GaSb3N4 (P-43m)

This crystal was built from GaAl3N4 (P-43m) by replacing Al by Sb.

PBE: plane-wave DFT, gave the structure
PET-OMAD-S: machine-learned potential, relaxed for itself
r2SCAN: meta-GGA DFT, relaxed for itself

Computing times, on virtual CPUs of a shared Intel Xeon (Granite Rapids) server
Method | k-points | One run
PBE | 8×8×8 | 61 s on 1 CPU
r2SCAN | 8×8×8 | 33 s on 1 CPU
HSE06 | 5×5×5 | 2.3 min on 2 CPUs
PET-OMAD-S | n/a | under 1 s on 1 CPU
One run is the wall time to compute the 8-atom cell from scratch, at fixed geometry with those k-points, plus any analysis of its bands, orbitals and charges, which differs between methods.

A machine-learned potential finds that this structure, once disturbed, distorts and gains at least 270 meV per atom. The density of states is a broadened average over interpolated bands, and can be 20% or more from the value at the Fermi level itself. PBE: This metal's shear constants change too much with the k-mesh or smearing to give.

The crystal is cubic (P-43m). Its primitive cell in JSON:
{"lattice_angstrom": [[5.1542, 0.0, 0.0], [0.0, 5.1542, 0.0], [0.0, 0.0, 5.1542]], "species": ["N", "N", "N", "N", "Sb", "Sb", "Sb", "Ga"], "fractional": [[0.7719, 0.7719, 0.2281], [0.7719, 0.2281, 0.7719], [0.2281, 0.7719, 0.7719], [0.2281, 0.2281, 0.2281], [0.5, 0.5, 0.0], [0.5, 0.0, 0.5], [0.0, 0.5, 0.5], [0.0, 0.0, 0.0]]}

Formation energy (eV/atom): PBE gives 0.752, PET-OMAD-S gives 0.640, r2SCAN gives 0.775
Volume per atom (Å³): PBE gives 17.12, PET-OMAD-S gives 16.52, r2SCAN gives 16.61
Density of states at E_F (states/eV per atom): PBE gives 0.45, r2SCAN gives 0.42
Highest phonon at Γ (cm⁻¹): PBE gives 427, PET-OMAD-S gives 463, r2SCAN gives 458

It has no band gap in PBE, and the states at the Fermi level are mainly N p and Sb p.

At 0 K, PBE finds it unstable against strain. In PBE it is unstable against its elements.